Tetragonal Be2Cd3SSe4 from first principles

This crystal was modelled from Be2Zn3SSe4 (I-4m2; itself made from ZnSe by substitution) by replacing Zn by Cd.

How was it computed?
We optimised the atoms and lattice with plane-wave PBEsol in VASP, keeping the symmetry. We then ran G0W0@r2SCAN (VASP) on the result.

Computing times, on virtual CPUs of a shared Intel Xeon server
Method | k-points | One run
PBEsol (VASP) | 6×6×6 | 93 s on 1 CPU
r2SCAN (VASP) | 6×6×6 | 3.2 min on 4 CPUs
CAM-B3LYP (VASP) | 4×4×4 | 4.9 min on 16 CPUs
HSE06 (VASP) | 4×4×4 | 6.9 min on 16 CPUs
G0W0@r2SCAN (VASP) | 3×3×3 | 23 min on 16 CPUs
evGW@r2SCAN (VASP) | 3×3×3 | 37 min on 16 CPUs
One run is the wall time to compute the 10-atom cell from scratch, at fixed geometry with those k-points, plus any analysis of its bands, orbitals and charges, which differs between methods.

The G0W0@r2SCAN gap is rough, as its basis and k-mesh aren't fully converged. The formation energy's elemental references include the S8 molecule.

Where are the atoms?
The crystal is tetragonal (I-4m2). Its primitive cell in POSCAR format:
Be2Cd3SSe4
1.0
0 -3.9172 0
-3.9172 0 0
1.9586 -1.9586 -14.6929
Be S Cd Se
2 1 3 4
Direct
0.7859 0.2141 0.4282
0.2141 0.7859 0.5718
0.25 0.25 0.5
0.6162 0.3838 0.7677
0 0 0
0.3838 0.6162 0.2323
0.6747 0.8253 0.6507
0.0581 0.4419 0.8838
0.4419 0.0581 0.1162
0.8253 0.6747 0.3493

What does the calculation predict?
Band gap (eV): PBEsol gives 0.96, G0W0@r2SCAN gives 2.18
Formation energy (eV/atom): PBEsol gives −0.606
Volume per atom (Å³): PBEsol gives 22.55
Bulk modulus (GPa): PBEsol gives 63

In PBEsol the gap is direct; the valence edge is mainly Se p; the conduction edge is mainly Cd s and Se s. evGW@r2SCAN tends to overestimate gaps. The self-consistent evGW@r2SCAN in the program VASP gives a band gap of 2.37 eV. CAM-B3LYP typically makes a semiconductor's gap 2.5 eV too wide. The hybrid CAM-B3LYP in the program VASP disagrees on the band gap, giving 5.31 eV. The machine-learned potential PET-MAD-S 1.6 disagrees on the formation energy, giving −0.789 eV/atom.

What is known of its stability?
At 0 K, PBEsol finds no imaginary vibration at the zone centre, though the machine-learned potential PET-MAD-S 1.6 finds a vibration that is very soft or unstable.